Relaxed structures: Cu2ZnSnSe4

In Cu2ZnSnSe4, every Sn atom was replaced by Ge or Pb. Each began in the structure of Cu2ZnSnSe4, and the atoms and the lattice relaxed within its symmetry.

Cu2ZnPbSe4 (I-4), relaxed in r2SCAN:
{"group": "I-4", "cell": {"a": 5.758, "c": 11.543}, "sites": [["Cu", "2a", 0, 0, 0], ["Cu", "2d", 0, 0.5, 0.75], ["Pb", "2c", 0, 0.5, 0.25], ["Se", "8g", 0.2206, 0.2708, 0.8846], ["Zn", "2b", 0, 0, 0.5]]}

Cu2ZnPbSe4 (I-4), relaxed in PBEsol:
{"group": "I-4", "cell": {"a": 5.712, "c": 11.471}, "sites": [["Cu", "2a", 0, 0, 0], ["Cu", "2d", 0, 0.5, 0.75], ["Pb", "2c", 0, 0.5, 0.25], ["Se", "8g", 0.2173, 0.272, 0.8852], ["Zn", "2b", 0, 0, 0.5]]}

Cu2ZnGeSe4 (I-4), held on the lattice of Cu2ZnSnSe4, relaxed in r2SCAN:
{"group": "I-4", "cell": {"a": 5.699, "c": 11.384}, "sites": [["Cu", "2a", 0, 0, 0], ["Cu", "2d", 0, 0.5, 0.75], ["Ge", "2c", 0, 0.5, 0.25], ["Se", "8g", 0.2443, 0.7528, 0.1259], ["Zn", "2b", 0, 0, 0.5]]}

Cu2ZnGeSe4 (I-4), held on the lattice of Cu2ZnSnSe4, relaxed in PBEsol:
{"group": "I-4", "cell": {"a": 5.658, "c": 11.319}, "sites": [["Cu", "2a", 0, 0, 0], ["Cu", "2d", 0, 0.5, 0.75], ["Ge", "2c", 0, 0.5, 0.25], ["Se", "8g", 0.2426, 0.2463, 0.8749], ["Zn", "2b", 0, 0, 0.5]]}
